Monoclinic La3Li2Ga2 from first principles

La3Li2Ga2 was modelled from La3Cu2Si2 (C2/m) by replacing Si by Ga, then replacing Cu by Li.

Structure relaxed by r2SCAN in a DFT program. Relaxed separately: the hybrid HSE06 and PBEsol.

Computing times, on virtual CPUs of a shared AMD EPYC server
Method | k-points | One run
r2SCAN | 9×9×5 | 89 s on 1 CPU
PBEsol | 9×9×5 | 59 s on 1 CPU
HSE06 | 7×7×4 | 63 s on 4 CPUs
One run is the wall time to compute the 7-atom cell from scratch, at fixed geometry with those k-points, plus any analysis of its bands, orbitals and charges, which differs between methods.

The cell's proportions changed by 32% as it relaxed. HSE06 tends to make a metal's bands too wide and its moments too large, so a GGA is often nearer to measurement. The density of states is a broadened average over interpolated bands, and can be 20% or more from the value at the Fermi level itself.

The crystal is monoclinic, C2/m (No. 12), with a = 11.293 Å, b = 4.852 Å, c = 6.708 Å, β = 97.2°. Its sites are Ga 4i (0.5221, 0, 0.313); Li 4i (0.3233, 0, 0.024); La 2a (0, 0, 0), 4i (0.1562, 0, 0.563).

Property | Method and value
Formation energy (eV/atom) | r2SCAN gives −0.342, HSE06 gives −0.343, PBEsol gives −0.291
Volume per atom (Å³) | r2SCAN gives 26.05, HSE06 gives 26.72, PBEsol gives 24.33
Density of states at E_F (states/eV per atom) | r2SCAN gives 0.81, HSE06 gives 0.79, PBEsol gives 0.80

It has no band gap in r2SCAN. It has none in HSE06 either. The machine-learned potential PET-OMAD-S has no result, as it relaxes the parent to another structure.